Relaxed structures: In2AsSb

Biaxial strain was applied to In2AsSb in the (11-20) plane. Positive strain is tensile. Indices refer to the conventional cell of the ordered crystal (R3m). On the cubic axes of the simpler crystal in which As and Sb aren't told apart, (11-20) is of the type {110}. The atoms and the rest of the lattice relaxed, so that the only stress is the imposed one.

In2AsSb (R3m), -1.6% biaxial strain in the (11-20) plane, relaxed in PBEsol (VASP):
{"group": "Cm", "cell": {"a": 7.602, "b": 4.517, "c": 7.612, "beta": 109.45}, "sites": [["As", "2a", 0.3754, 0.5, 0.622], ["In", "2a", 0.0037, 0.5, 0.5156], ["In", "2a", 0.4935, 0.5, 0.9863], ["Sb", "2a", 0.3774, 0, 0.1262]]}

In2AsSb (R3m), -0.8% biaxial strain in the (11-20) plane, relaxed in PBEsol (VASP):
{"group": "Cm", "cell": {"a": 7.664, "b": 4.488, "c": 7.673, "beta": 109.45}, "sites": [["As", "2a", 0.3749, 0.5, 0.6229], ["In", "2a", 0.0042, 0.5, 0.5148], ["In", "2a", 0.4943, 0.5, 0.9857], ["Sb", "2a", 0.3765, 0, 0.1266]]}

In2AsSb (R3m), +0.8% biaxial strain in the (11-20) plane, relaxed in PBEsol (VASP):
{"group": "Cm", "cell": {"a": 7.787, "b": 4.434, "c": 7.797, "beta": 109.45}, "sites": [["As", "2a", 0.3742, 0.5, 0.6245], ["In", "2a", 0.0051, 0.5, 0.5134], ["In", "2a", 0.4958, 0.5, 0.9847], ["Sb", "2a", 0.3749, 0, 0.1274]]}

In2AsSb (R3m), +1.6% biaxial strain in the (11-20) plane, relaxed in PBEsol (VASP):
{"group": "Cm", "cell": {"a": 7.849, "b": 4.41, "c": 7.859, "beta": 109.45}, "sites": [["As", "2a", 0.1261, 0, 0.3748], ["In", "2a", 0.0035, 0, 0.0157], ["In", "2a", 0.4946, 0, 0.4871], ["Sb", "2a", 0.1257, 0.5, 0.8723]]}

In2AsSb (R3m), +1.6% biaxial strain in the (11-20) plane, other dimensions held, relaxed in PBEsol (VASP):
{"group": "Cm", "cell": {"a": 7.849, "b": 4.46, "c": 7.859, "beta": 109.45}, "sites": [["As", "2a", 0.1256, 0, 0.375], ["In", "2a", 0.0041, 0, 0.0151], ["In", "2a", 0.4949, 0, 0.4869], ["Sb", "2a", 0.1253, 0.5, 0.873]]}
